Relaxed structures: W2Mo2S3Se5

One point defect at a time was put into W2Mo2S3Se5: S vacancy (site 1 of 3); Se vacancy (site 2 of 5); Cu interstitial. The perfect cell has 24 atoms. Its lattice was held, and the atoms relaxed.

W2Mo2S3Se5 (Pm), relaxed in PBE+D3(BJ) (VASP):
{"group": "Pm", "cell": {"a": 5.588, "b": 3.231, "c": 12.575, "beta": 90.4}, "sites": [["Mo", "1b", 0.3378, 0.5, 0.7509], ["Mo", "1b", 0.6589, 0.5, 0.2469], ["S", "1a", 0.1696, 0, 0.6299], ["S", "1b", 0.3262, 0.5, 0.1249], ["S", "1b", 0.6737, 0.5, 0.8719], ["Se", "1a", 0.1763, 0, 0.8881], ["Se", "1a", 0.8241, 0, 0.1113], ["Se", "1a", 0.8307, 0, 0.3808], ["Se", "1b", 0.3287, 0.5, 0.3834], ["Se", "1b", 0.6704, 0.5, 0.6147], ["W", "1a", 0.1631, 0, 0.246], ["W", "1a", 0.8404, 0, 0.7513]]}

A neutral S vacancy (site 1 of 3) in W2Mo2S3Se5 (Pm), 24-atom cell, relaxed in PBE+D3(BJ) (VASP):
23
Lattice="-5.5884 3.2312 -0.0188 5.5884 3.2312 0.0188 -0.0463 3.2312 -12.5747" pbc="T T T"
Se -4.609 6.457 -11.191
Se 0.98 6.468 -11.173
S -1.829 4.847 -10.972
S -1.83 8.078 -10.977
W -0.892 3.23 -9.457
Mo -3.701 4.847 -9.458
W -0.892 6.464 -9.457
Mo 1.886 4.847 -9.445
S 0.952 3.232 -7.924
S 0.952 6.461 -7.924
Se -1.835 4.847 -7.739
Se 3.748 4.847 -7.724
Se -0.991 3.2 -4.759
Se -3.833 4.847 -4.809
Se 1.782 4.847 -4.836
Se -0.991 6.493 -4.759
W 0.891 3.28 -3.094
Mo -1.949 4.847 -3.098
Mo 3.566 4.847 -3.079
W 0.891 6.413 -3.094
S 1.782 1.616 -1.578
Se -1.02 3.239 -1.402
Se 4.569 3.224 -1.383

A neutral Se vacancy (site 2 of 5) in W2Mo2S3Se5 (Pm), 24-atom cell, relaxed in PBE+D3(BJ) (VASP):
23
Lattice="-5.5884 3.2312 -0.0188 5.5884 3.2312 0.0188 -0.0463 3.2312 -12.5747" pbc="T T T"
Se 0.913 6.462 -11.184
S -1.871 4.849 -10.979
S -1.871 8.076 -10.979
W -0.901 3.231 -9.455
Mo 1.805 4.803 -9.457
Mo -3.783 4.891 -9.476
W -0.939 6.462 -9.471
S 0.935 6.462 -7.956
S 0.901 3.231 -7.919
Se -1.91 4.827 -7.767
Se 3.678 4.867 -7.748
Se -0.948 3.231 -4.774
Se -3.752 4.848 -4.817
Se 1.836 4.845 -4.798
Se -0.948 6.462 -4.777
W 0.918 3.231 -3.073
Mo -1.901 4.849 -3.092
Mo 3.687 4.845 -3.073
W 0.918 6.462 -3.076
S 1.833 1.613 -1.545
S 1.833 4.849 -1.545
Se -0.972 3.231 -1.388
Se 4.626 3.231 -1.364

A neutral Cu interstitial in W2Mo2S3Se5 (Pm), 24-atom cell, relaxed in PBE+D3(BJ) (VASP):
25
Lattice="-5.5884 3.2312 -0.0188 5.5884 3.2312 0.0188 -0.0463 3.2312 -12.5747" pbc="T T T"
Cu 2.052 4.717 -12.079
Se -4.735 6.236 -11.018
Se 0.853 6.43 -10.999
S -1.899 4.717 -10.8
S -1.813 7.949 -10.744
Mo 1.812 4.717 -9.264
W -0.965 3.144 -9.239
Mo -3.741 4.717 -9.248
W -0.965 6.291 -9.239
S 0.899 3.117 -7.725
S 0.899 6.318 -7.725
Se -1.907 4.717 -7.503
Se 3.677 4.717 -7.538
Se -0.948 3.092 -4.771
Se -3.757 4.717 -4.79
Se 1.839 4.717 -4.792
Se -0.948 6.343 -4.771
W 0.905 3.128 -3.062
Mo -1.872 4.717 -3.091
Mo 3.684 4.717 -3.051
W 0.905 6.307 -3.062
S -3.745 4.717 -1.639
S 1.833 4.717 -1.514
Se -0.971 3.102 -1.354
Se 4.617 3.101 -1.335
